Relaxed structures: CrMnSe4

Sheets with different numbers of (100) layers were taken from layered CrMnSe4, stacked as in the bulk. Indices refer to the conventional cell of the ordered crystal (P2/m). On the hexagonal axes of the simpler crystal in which Cr and Mn aren't told apart, (100) is of the type {0001}. Each sheet stands free in vacuum, and its atoms and in-plane lattice relaxed.

CrMnSe4 (P2/m), spin-polarized, relaxed in rVV10 (our DFT code):
{"group": "P2/m", "cell": {"a": 5.686, "b": 3.58, "c": 6.194, "beta": 90.13}, "sites": [["Cr", "1f", 0, 0.5, 0.5], ["Mn", "1a", 0, 0, 0], ["Se", "2m", 0.2527, 0, 0.3322], ["Se", "2n", 0.2493, 0.5, 0.8361]]}

CrMnSe4 (P2/m), spin-polarized, relaxed in optPBE-vdW (VASP):
{"group": "P2/m", "cell": {"a": 5.818, "b": 3.557, "c": 6.156, "beta": 90.13}, "sites": [["Cr", "1f", 0, 0.5, 0.5], ["Mn", "1a", 0, 0, 0], ["Se", "2m", 0.2477, 0, 0.3323], ["Se", "2n", 0.2448, 0.5, 0.8359]]}

A sheet of CrMnSe4 (P2/m), 1 layer, spin-polarized, relaxed in r2SCAN+rVV10 (our DFT code):
6
Lattice="5.9838 0 0 0 3.465 0 0 0 15.8731" pbc="T T F"
Se 1.977 0 6.456
Se 5.011 1.732 6.474
Mn 0 0 7.937
Cr 2.992 1.732 7.937
Se 4.006 0 9.417
Se 0.973 1.732 9.399

A sheet of CrMnSe4 (P2/m), 1 layer, spin-polarized, relaxed in rVV10 (our DFT code):
6
Lattice="6.0644 0 0 0 3.4931 0 0 0 15.8731" pbc="T T F"
Se 2.002 0 6.446
Se 5.074 1.747 6.459
Mn 0 0 7.937
Cr 3.032 1.747 7.937
Se 4.062 0 9.427
Se 0.991 1.747 9.414

A sheet of CrMnSe4 (P2/m), 1 layer, spin-polarized, relaxed in optPBE-vdW (VASP):
6
Lattice="6.0441 0 0 0 3.4821 0 0 0 15.8731" pbc="T T F"
Se 1.997 0 6.45
Se 5.055 1.741 6.463
Mn 0 0 7.937
Cr 3.022 1.741 7.937
Se 4.047 0 9.423
Se 0.989 1.741 9.41

A sheet of CrMnSe4 (P2/m), 2 layers, spin-polarized, relaxed in r2SCAN+rVV10 (our DFT code):
12
Lattice="6.0492 0 0 0 3.4929 0 0 0 21.5579" pbc="T T F"
Se 2.008 0 6.411
Se 5.062 1.746 6.421
Mn 0.008 0 7.867
Cr 3.029 1.746 7.887
Se 4.053 0 9.327
Se 0.994 1.746 9.299
Se 2.01 0 12.231
Se 5.069 1.746 12.259
Mn 0.005 0 13.691
Cr 3.034 1.746 13.671
Se 4.054 0 15.147
Se 1.001 1.746 15.137

A sheet of CrMnSe4 (P2/m), 2 layers, spin-polarized, relaxed in rVV10 (our DFT code):
12
Lattice="6.1062 0 0 0 3.5235 0 0 0 21.5579" pbc="T T F"
Se 2.017 0 6.383
Se 5.101 1.762 6.39
Mn 0 0 7.858
Cr 3.049 1.762 7.874
Se 4.081 0 9.329
Se 0.997 1.762 9.305
Se 2.039 0 12.229
Se 5.123 1.762 12.253
Mn 0.013 0 13.7
Cr 3.07 1.762 13.684
Se 4.103 0 15.175
Se 1.019 1.762 15.168

A sheet of CrMnSe4 (P2/m), 2 layers, spin-polarized, relaxed in optPBE-vdW (VASP):
12
Lattice="6.0781 0 0 0 3.5045 0 0 0 21.5579" pbc="T T F"
Se 2.001 0 6.305
Se 5.067 1.752 6.312
Mn 6.07 0 7.779
Cr 3.026 1.752 7.797
Se 0.984 1.752 9.231
Se 4.056 0 9.252
Se 2.036 0 12.306
Se 5.107 1.752 12.327
Mn 0.022 0 13.778
Cr 3.066 1.752 13.761
Se 1.025 1.752 15.245
Se 4.091 0 15.253
